Relaxed structures: CoFe

Films of CoFe with (100) faces were cut to different thicknesses. Each has the bulk's composition, and bare surfaces. The in-plane lattice was held at the bulk's, and all atoms relaxed.

CoFe (C2/m), spin-polarized, relaxed in PBE (GPAW):
{"group": "C2/m", "cell": {"a": 8.98, "b": 2.829, "c": 5.745, "beta": 108.8}, "sites": [["Co", "2b", 0, 0.5, 0], ["Co", "4i", 0.1666, 0, 0.8309], ["Fe", "2d", 0, 0.5, 0.5], ["Fe", "4i", 0.1667, 0, 0.3298]]}

The (100) surface of CoFe (C2/m), 4.2 Å film, spin-polarized, relaxed in PBE (GPAW):
6
Lattice="2.8291 0 0 0 5.7451 0 0 0 15.8195" pbc="T T F"
Fe 1.415 2.868 6.519
Co 1.415 0.002 6.602
Fe 0 1.418 7.91
Co 0 4.291 7.91
Co 1.415 2.834 9.217
Fe 1.415 5.714 9.3

The (100) surface of CoFe (C2/m), 8.5 Å film, spin-polarized, relaxed in PBE (GPAW):
12
Lattice="2.8291 0 0 0 5.7451 0 0 0 20.0501" pbc="T T F"
Fe 1.415 2.877 6.507
Co 1.415 0.014 6.581
Co 0 4.275 7.84
Fe 0 1.424 7.865
Co 1.415 2.846 9.333
Fe 1.415 5.698 9.337
Fe 0 1.434 10.713
Co 0 4.286 10.717
Co 1.415 2.857 12.21
Fe 1.415 5.709 12.185
Co 0 1.373 13.47
Fe 0 4.255 13.544

The (100) surface of CoFe (C2/m), 12.7 Å film, spin-polarized, relaxed in PBE (GPAW):
18
Lattice="2.8291 0 0 0 5.7451 0 0 0 24.2807" pbc="T T F"
Fe 1.415 2.868 6.485
Co 1.415 0.016 6.564
Co 0 4.272 7.82
Fe 0 1.424 7.855
Co 1.415 2.845 9.306
Fe 1.415 5.693 9.303
Fe 0 1.432 10.706
Co 0 4.294 10.717
Co 1.415 2.841 12.14
Fe 1.415 5.714 12.14
Co 0 1.389 13.564
Fe 0 4.251 13.574
Co 1.415 2.838 14.975
Fe 1.415 5.734 14.978
Fe 0 4.259 16.426
Co 0 1.411 16.461
Co 1.415 5.666 17.717
Fe 1.415 2.814 17.796

The (100) surface of CoFe (C2/m), 16.9 Å film, spin-polarized, relaxed in PBE (GPAW):
24
Lattice="2.8291 0 0 0 5.7451 0 0 0 28.5113" pbc="T T F"
Fe 1.415 2.87 6.479
Co 1.415 0.014 6.554
Fe 0 1.423 7.84
Co 0 4.271 7.809
Co 1.415 2.843 9.3
Fe 1.415 5.695 9.294
Fe 0 1.428 10.688
Co 0 4.293 10.697
Co 1.415 2.838 12.131
Fe 1.415 5.716 12.132
Co 0 1.387 13.536
Fe 0 4.251 13.539
Co 1.415 2.846 14.975
Fe 1.415 5.727 14.973
Co 0 1.395 16.38
Fe 0 4.262 16.38
Fe 1.415 2.805 17.823
Co 1.415 5.685 17.814
Co 0 1.39 19.212
Fe 0 4.283 19.217
Fe 1.415 2.809 20.672
Co 1.415 5.707 20.702
Fe 0 1.363 22.033
Co 0 4.219 21.957
